Relaxed structures: ZnC

The amount of Ga in ZnC was varied, by putting it in place of one Zn atom in cells of 32 and 8 atoms. In each cell the atoms and the lattice relaxed.

ZnC (P63/mmc), relaxed in r2SCAN+D3(BJ):
{"group": "P6_3/mmc", "cell": {"a": 2.476, "c": 19.562}, "sites": [["C", "2b", 0, 0, 0.25], ["C", "2c", "1/3", "2/3", 0.25], ["Zn", "4f", "1/3", "2/3", 0.5653]]}

ZnC (P63/mmc), relaxed in rVV10:
{"group": "P6_3/mmc", "cell": {"a": 2.505, "c": 20.073}, "sites": [["C", "2b", 0, 0, 0.25], ["C", "2c", "1/3", "2/3", 0.25], ["Zn", "4f", "1/3", "2/3", 0.5672]]}

ZnC (P63/mmc), relaxed in HSE06+D3(BJ):
{"group": "P6_3/mmc", "cell": {"a": 2.474, "c": 19.408}, "sites": [["C", "2b", 0, 0, 0.25], ["C", "2c", "1/3", "2/3", 0.25], ["Zn", "4f", "1/3", "2/3", 0.5689]]}

Ga substituting for Zn in ZnC (P63/mmc), 6.25% Ga, relaxed in r2SCAN+D3(BJ):
{"group": "P3m1", "cell": {"a": 4.948, "c": 19.887}, "sites": [["C", "1a", 0, 0, 0.2494], ["C", "1b", "1/3", "2/3", 0.2494], ["C", "1b", "1/3", "2/3", 0.752], ["C", "1c", "2/3", "1/3", 0.7521], ["C", "3d", 0.1667, 0.3334, 0.752], ["C", "3d", 0.3333, 0.1667, 0.2494], ["C", "3d", 0.3334, 0.1667, 0.7521], ["C", "3d", 0.5, 0, 0.2494], ["Ga", "1a", 0, 0, 0.583], ["Zn", "1a", 0, 0, 0.9345], ["Zn", "1c", "2/3", "1/3", 0.0668], ["Zn", "1c", "2/3", "1/3", 0.4372], ["Zn", "3d", 0, 0.5, 0.9347], ["Zn", "3d", 0.166, 0.332, 0.4295], ["Zn", "3d", 0.1667, 0.3333, 0.0668], ["Zn", "3d", 0.5, 0, 0.558]]}

Ga substituting for Zn in ZnC (P63/mmc), 6.25% Ga, relaxed in rVV10:
{"group": "P3m1", "cell": {"a": 5.003, "c": 20.421}, "sites": [["C", "1a", 0, 0, 0.2486], ["C", "1b", "1/3", "2/3", 0.2485], ["C", "1b", "1/3", "2/3", 0.753], ["C", "1c", "2/3", "1/3", 0.7529], ["C", "3d", 0.1668, 0.3335, 0.753], ["C", "3d", 0.3334, 0.1667, 0.2486], ["C", "3d", 0.3335, 0.1668, 0.753], ["C", "3d", 0.5, 0, 0.2486], ["Ga", "1a", 0, 0, 0.5966], ["Zn", "1a", 0, 0, 0.933], ["Zn", "1c", "2/3", "1/3", 0.0678], ["Zn", "1c", "2/3", "1/3", 0.4408], ["Zn", "3d", 0, 0.5, 0.9336], ["Zn", "3d", 0.0009, 0.5005, 0.5582], ["Zn", "3d", 0.1665, 0.3331, 0.4233], ["Zn", "3d", 0.1667, 0.3333, 0.0681]]}

Ga substituting for Zn in ZnC (P63/mmc), 6.25% Ga, relaxed in HSE06+D3(BJ):
{"group": "P3m1", "cell": {"a": 4.951, "c": 19.409}, "sites": [["C", "1a", 0, 0, 0.2491], ["C", "1b", "1/3", "2/3", 0.2492], ["C", "1b", "1/3", "2/3", 0.7521], ["C", "1c", "2/3", "1/3", 0.7522], ["C", "3d", 0.1667, 0.3334, 0.7521], ["C", "3d", "1/3", "1/6", 0.2491], ["C", "3d", 0.3334, 0.1667, 0.7521], ["C", "3d", 0.5, 0, 0.2491], ["Ga", "1a", 0, 0, 0.5836], ["Zn", "1a", 0, 0, 0.932], ["Zn", "1c", "2/3", "1/3", 0.0682], ["Zn", "1c", "2/3", "1/3", 0.4345], ["Zn", "3d", 0.1659, 0.3318, 0.429], ["Zn", "3d", 0.1667, 0.3333, 0.0682], ["Zn", "3d", 0.5, 0, 0.9324], ["Zn", "3d", 0.5002, 0.0003, 0.5609]]}

Ga substituting for Zn in ZnC (P63/mmc), 25% Ga, relaxed in r2SCAN+D3(BJ) (doubtful):
8
Lattice="2.4915 0 0 -1.2457 2.1577 0 0 0 19.5062" pbc="T T T"
Zn 1.246 0.719 1.268
C 0 0 4.879
C 0 1.438 4.879
Zn 1.246 0.719 8.437
Ga 0 1.438 11.103
C 0 0 14.616
C 1.246 0.719 14.616
Zn 0 1.438 18.226

Ga substituting for Zn in ZnC (P63/mmc), 25% Ga, relaxed in rVV10:
8
Lattice="2.5226 0 0 -1.2613 2.1846 0 0 0 20.0031" pbc="T T T"
Zn 1.261 0.728 1.336
C 0 0 5
C 0 1.456 5
Zn 1.261 0.728 8.614
Ga 0 1.456 11.421
C 0 0 14.992
C 1.261 0.728 14.992
Zn 0 1.456 18.658

Ga substituting for Zn in ZnC (P63/mmc), 25% Ga, relaxed in HSE06+D3(BJ):
8
Lattice="2.489 0 0 -1.2445 2.1555 0 0 0 19.207" pbc="T T T"
Zn 1.245 0.719 1.309
C 0 0 4.81
C 0 1.437 4.81
Zn 1.245 0.719 8.318
Ga 0 1.437 10.972
C 0 0 14.376
C 1.245 0.719 14.377
Zn 0 1.437 17.855
